Relaxed structures: ZrTiTe4

Shear strain was applied to ZrTiTe4 between [010] and [100]. The strain is the decrease of the right angle between them, in hundredths of a radian. Only the atoms relaxed in the strained cells.

ZrTiTe4 (P2/m), +1.8% shear strain between [010] and [100], relaxed in r2SCAN+D3(BJ) (our DFT code):
{"group": "P-1", "cell": {"a": 3.887, "b": 6.605, "c": 6.737, "alpha": 89.99, "beta": 90.0, "gamma": 88.97}, "sites": [["Te", "2i", 0.0068, 0.7431, 0.3439], ["Te", "2i", 0.4928, 0.2664, 0.177], ["Ti", "1f", 0.5, 0, 0.5], ["Zr", "1a", 0, 0, 0]]}

ZrTiTe4 (P2/m), +1.8% shear strain between [010] and [100], relaxed in rVV10 (our DFT code):
{"group": "P-1", "cell": {"a": 3.926, "b": 6.649, "c": 6.816, "alpha": 89.96, "beta": 90.0, "gamma": 88.97}, "sites": [["Te", "2i", 0.0068, 0.7405, 0.3436], ["Te", "2i", 0.4928, 0.2693, 0.1765], ["Ti", "1f", 0.5, 0, 0.5], ["Zr", "1a", 0, 0, 0]]}

ZrTiTe4 (P2/m), +1.8% shear strain between [010] and [100], relaxed in rev-vdW-DF2 (VASP):
{"group": "P-1", "cell": {"a": 3.844, "b": 6.562, "c": 6.689, "alpha": 89.87, "beta": 90.0, "gamma": 88.97}, "sites": [["Te", "2i", 0.0067, 0.7366, 0.3438], ["Te", "2i", 0.4928, 0.2734, 0.1764], ["Ti", "1f", 0.5, 0, 0.5], ["Zr", "1a", 0, 0, 0]]}

ZrTiTe4 (P2/m), +1.8% shear strain between [010] and [100], relaxed in vdW-DF3-opt1 (Quantum ESPRESSO):
{"group": "P-1", "cell": {"a": 3.827, "b": 6.521, "c": 6.661, "alpha": 89.87, "beta": 90.0, "gamma": 88.97}, "sites": [["Te", "2i", 0.0067, 0.7356, 0.3439], ["Te", "2i", 0.4928, 0.2744, 0.1767], ["Ti", "1f", 0.5, 0, 0.5], ["Zr", "1a", 0, 0, 0]]}

ZrTiTe4 (P2/m), +1.8% shear strain between [010] and [100], relaxed in HSE06+D3(BJ) (our DFT code):
{"group": "P-1", "cell": {"a": 3.782, "b": 6.329, "c": 6.532, "alpha": 90.04, "beta": 90.0, "gamma": 91.03}, "sites": [["Te", "2i", 0.0063, 0.2698, 0.6556], ["Te", "2i", 0.4934, 0.7193, 0.8225], ["Ti", "1f", 0.5, 0, 0.5], ["Zr", "1a", 0, 0, 0]]}

ZrTiTe4 (P2/m), +1.8% shear strain between [010] and [100], relaxed in LDA (CP2K):
{"group": "P-1", "cell": {"a": 3.788, "b": 6.478, "c": 6.596, "alpha": 89.85, "beta": 90.0, "gamma": 88.97}, "sites": [["Te", "2i", 0.0068, 0.7365, 0.3439], ["Te", "2i", 0.4927, 0.2734, 0.1765], ["Ti", "1f", 0.5, 0, 0.5], ["Zr", "1a", 0, 0, 0]]}

ZrTiTe4 (P2/m), +3.6% shear strain between [010] and [100], relaxed in r2SCAN+D3(BJ) (our DFT code):
{"group": "P-1", "cell": {"a": 3.887, "b": 6.605, "c": 6.737, "alpha": 89.99, "beta": 90.0, "gamma": 87.94}, "sites": [["Te", "2i", 0.0136, 0.7431, 0.344], ["Te", "2i", 0.4856, 0.2664, 0.1769], ["Ti", "1f", 0.5, 0, 0.5], ["Zr", "1a", 0, 0, 0]]}

ZrTiTe4 (P2/m), +3.6% shear strain between [010] and [100], relaxed in rVV10 (our DFT code):
{"group": "P-1", "cell": {"a": 3.927, "b": 6.65, "c": 6.816, "alpha": 89.96, "beta": 90.0, "gamma": 87.94}, "sites": [["Te", "2i", 0.0136, 0.7406, 0.3438], ["Te", "2i", 0.4856, 0.2692, 0.1764], ["Ti", "1f", 0.5, 0, 0.5], ["Zr", "1a", 0, 0, 0]]}

ZrTiTe4 (P2/m), +3.6% shear strain between [010] and [100], relaxed in rev-vdW-DF2 (VASP):
{"group": "P-1", "cell": {"a": 3.845, "b": 6.563, "c": 6.689, "alpha": 89.87, "beta": 90.0, "gamma": 87.94}, "sites": [["Te", "2i", 0.0135, 0.7367, 0.344], ["Te", "2i", 0.4856, 0.2733, 0.1763], ["Ti", "1f", 0.5, 0, 0.5], ["Zr", "1a", 0, 0, 0]]}

ZrTiTe4 (P2/m), +3.6% shear strain between [010] and [100], relaxed in vdW-DF3-opt1 (Quantum ESPRESSO):
{"group": "P-1", "cell": {"a": 3.828, "b": 6.522, "c": 6.661, "alpha": 89.87, "beta": 90.0, "gamma": 87.94}, "sites": [["Te", "2i", 0.0135, 0.7358, 0.3441], ["Te", "2i", 0.4856, 0.2743, 0.1766], ["Ti", "1f", 0.5, 0, 0.5], ["Zr", "1a", 0, 0, 0]]}

ZrTiTe4 (P2/m), +3.6% shear strain between [010] and [100], relaxed in HSE06+D3(BJ) (our DFT code):
{"group": "P-1", "cell": {"a": 3.782, "b": 6.33, "c": 6.532, "alpha": 90.04, "beta": 90.0, "gamma": 92.06}, "sites": [["Te", "2i", 0.0126, 0.2697, 0.6554], ["Te", "2i", 0.4865, 0.7194, 0.8227], ["Ti", "1f", 0.5, 0, 0.5], ["Zr", "1a", 0, 0, 0]]}

ZrTiTe4 (P2/m), +3.6% shear strain between [010] and [100], relaxed in LDA (CP2K):
{"group": "P-1", "cell": {"a": 3.788, "b": 6.479, "c": 6.596, "alpha": 89.85, "beta": 90.0, "gamma": 87.94}, "sites": [["Te", "2i", 0.0137, 0.7367, 0.344], ["Te", "2i", 0.4854, 0.2733, 0.1764], ["Ti", "1f", 0.5, 0, 0.5], ["Zr", "1a", 0, 0, 0]]}

ZrTiTe4 (P2/m), +5.4% shear strain between [010] and [100], relaxed in r2SCAN+D3(BJ) (our DFT code):
{"group": "P-1", "cell": {"a": 3.888, "b": 6.607, "c": 6.737, "alpha": 89.99, "beta": 90.0, "gamma": 86.91}, "sites": [["Te", "2i", 0.0205, 0.7432, 0.3443], ["Te", "2i", 0.4783, 0.2663, 0.1767], ["Ti", "1f", 0.5, 0, 0.5], ["Zr", "1a", 0, 0, 0]]}

ZrTiTe4 (P2/m), +5.4% shear strain between [010] and [100], relaxed in rVV10 (our DFT code):
{"group": "P-1", "cell": {"a": 3.928, "b": 6.651, "c": 6.816, "alpha": 89.96, "beta": 90.0, "gamma": 86.91}, "sites": [["Te", "2i", 0.0205, 0.7407, 0.344], ["Te", "2i", 0.4784, 0.2691, 0.1762], ["Ti", "1f", 0.5, 0, 0.5], ["Zr", "1a", 0, 0, 0]]}

ZrTiTe4 (P2/m), +5.4% shear strain between [010] and [100], relaxed in rev-vdW-DF2 (VASP):
{"group": "P-1", "cell": {"a": 3.845, "b": 6.564, "c": 6.689, "alpha": 89.87, "beta": 90.0, "gamma": 86.91}, "sites": [["Te", "2i", 0.0204, 0.7369, 0.3442], ["Te", "2i", 0.4784, 0.2731, 0.1761], ["Ti", "1f", 0.5, 0, 0.5], ["Zr", "1a", 0, 0, 0]]}

ZrTiTe4 (P2/m), +5.4% shear strain between [010] and [100], relaxed in vdW-DF3-opt1 (Quantum ESPRESSO):
{"group": "P-1", "cell": {"a": 3.829, "b": 6.523, "c": 6.661, "alpha": 89.87, "beta": 90.0, "gamma": 86.91}, "sites": [["Te", "2i", 0.0204, 0.7359, 0.3443], ["Te", "2i", 0.4783, 0.2741, 0.1764], ["Ti", "1f", 0.5, 0, 0.5], ["Zr", "1a", 0, 0, 0]]}

ZrTiTe4 (P2/m), +5.4% shear strain between [010] and [100], relaxed in HSE06+D3(BJ) (our DFT code):
{"group": "P-1", "cell": {"a": 3.783, "b": 6.331, "c": 6.532, "alpha": 90.04, "beta": 90.0, "gamma": 93.09}, "sites": [["Te", "2i", 0.019, 0.2695, 0.655], ["Te", "2i", 0.4796, 0.7196, 0.8229], ["Ti", "1f", 0.5, 0, 0.5], ["Zr", "1a", 0, 0, 0]]}

ZrTiTe4 (P2/m), +5.4% shear strain between [010] and [100], relaxed in LDA (CP2K):
{"group": "P-1", "cell": {"a": 3.789, "b": 6.48, "c": 6.596, "alpha": 89.85, "beta": 89.99, "gamma": 86.91}, "sites": [["Te", "2i", 0.0207, 0.7369, 0.3443], ["Te", "2i", 0.4781, 0.2731, 0.1763], ["Ti", "1f", 0.5, 0, 0.5], ["Zr", "1a", 0, 0, 0]]}
